Computed properties of Na5LiBi2O8 (Cmmm)

This crystal was built from Li3UO4 (I4/mmm) by replacing U by Bi, then replacing 83.3% of the Li by Na in an ordered pattern.

Method
The geometry is from r2SCAN (VASP, 520 eV cutoff) under symmetry constraints. Single-point runs followed with the hybrid HSE06 (VASP) and the hybrid DD-r2SCANH (VASP). Values from PBEsol (VASP) follow a separate relaxation.

Computing times, on virtual CPUs of a shared Intel Xeon server
Method | k-points | One run
r2SCAN (VASP) | 5×5×4 | 4.7 min on 2 CPUs
PBEsol (VASP) | 5×5×4 | 2.5 min on 2 CPUs
HSE06 (VASP) | 3×3×2 | 3.2 min on 16 CPUs
DD-r2SCANH (VASP) | 3×3×2 | 4.6 min on 16 CPUs
One run is the wall time to compute the 16-atom cell from scratch, at fixed geometry with those k-points, plus any analysis of its bands, orbitals and charges, which differs between methods. One run of DD-r2SCANH (VASP) leaves out the run for its permittivity.

Spin-orbit coupling is left out of the properties listed below, though the crystal holds Bi. Optical values are for the mean permittivity over polarisations, from direct transitions, broadened by 0.1 eV or more, and lack excitons, local fields and phonons. They have a k-mesh of their own (8×8×6), which can leave them a few per cent off. For HSE06 and DD-r2SCANH they come from the transitions of r2SCAN, all moved by the difference between the direct gaps, which can jump by a few tenths of an eV where that gap changes its k-point or its bands. The onset of absorption is not the band gap. In tests on known crystals, it was typically 23% too low in PBEsol and 8% too low in r2SCAN, but 9% too high with the hybrid HSE06. In tests on transparent crystals, the index at 589 nm was typically 11% too high in PBEsol and 6% too high in r2SCAN, and 3 or 4% off with the hybrid HSE06. In tests on known crystals, the index and extinction at 193 nm were typically 0.1 off, and at times 0.6. A method whose gap is too narrow can find absorption in a crystal that is really transparent at that wavelength. DD-r2SCANH is a dielectric-dependent global hybrid on r2SCAN, whose share of exact exchange is 1/ε∞. By the cell's electronic permittivity in PBEsol, 1/ε∞ is 20.6%.

Properties
Property | r2SCAN | HSE06 | PBEsol | DD-r2SCANH
Band gap (eV) | 1.26 | 2.33 | 0.78 | 2.95
Formation energy (eV/atom) | −1.528 | n/a | −1.407 | n/a
Volume per atom (Å³) | 12.62 | n/a | 12.89 | n/a
Onset of strong absorption (10 per μm), in eV | 2.14 | 3.06 | 2.00 | 3.62
Reflectance at 589 nm (%) | 19.3 | 13.1 | 20.5 | 11.4
Refractive index at 589 nm | 2.47 | 2.13 | 2.52 | 2.02
Extinction coefficient at 193 nm | 1.04 | 0.93 | 1.18 | 0.26
Harmonic-mean electron mass (m_e) | 0.568 | n/a | 0.492 | n/a

In r2SCAN the gap is direct in this ordered cell; the valence edge is mainly O p; the conduction edge is mainly O p. HLE16 in the program VASP disagrees on the harmonic-mean electron mass, giving 0.897 m_e.

Structure
Orthorhombic, Cmmm (No. 65), with a = 6.325 Å, b = 10.109 Å, c = 6.316 Å
Na 2a (0, 0, 0), 8m (1/4, 1/4, 0.253)
Li 2c (0, 1/2, 1/2)
O 8o (0.261, 0, 0.261), 4i (0, 0.3009, 0), 4j (0, 0.1975, 1/2)
Bi 2b (0, 1/2, 0), 2d (0, 0, 1/2)

Li has 4 O at 2.14 Å; Bi has 6 O at 2.00 to 2.24 Å.